Tetragonal HfPdBi from first principles

The starting structure is that of Bi2Pd (I4/mmm), with 1/2 of the Bi replaced by Hf in one ordered arrangement.

Structure relaxed by PBE in a DFT program. Relaxed separately: the machine-learned potential PET-OMat-S.

Computing times, on virtual CPUs of a shared Intel Xeon (Granite Rapids) server
Method | k-points | One run
PBE | 11×11×11 | 1.9 min on 1 CPU
r2SCAN+SOC | 11×11×11 | 7.9 min on 1 CPU
PET-OMat-S | n/a | under 1 s on 1 CPU
One run is the wall time to compute the 3-atom cell from scratch, at fixed geometry with those k-points, plus any analysis of its bands, orbitals and charges, which differs between methods.

The density of states is a broadened average over interpolated bands, and can be 20% or more from the value at the Fermi level itself. The Fermi velocity is from interpolated bands, which at times puts it 10 to 20% too low.

The crystal is tetragonal, I4mm (No. 107), with a = 3.378 Å, c = 11.720 Å. Its sites are Pd 2a (0, 0, 0.0215); Hf 2a (0, 0, 0.6412); Bi 2a (0, 0, 0.3373).

Property | PBE | PET-OMat-S
Formation energy (eV/atom) | −0.328 | −0.318
Volume per atom (Å³) | 22.29 | 22.13
Bulk modulus (GPa) | 85 | 86
Density of states at E_F (states/eV per atom) | 0.48 | n/a
Shear modulus (GPa) | 25 | 20
Debye temperature from elasticity (K) | 170 | 151
Highest phonon at Γ (cm⁻¹) | 154 | 149
Mean Fermi velocity (10⁵ m/s) | 5.3 | n/a

It has no band gap in PBE.

At 0 K, PBE finds no imaginary vibration at the zone centre.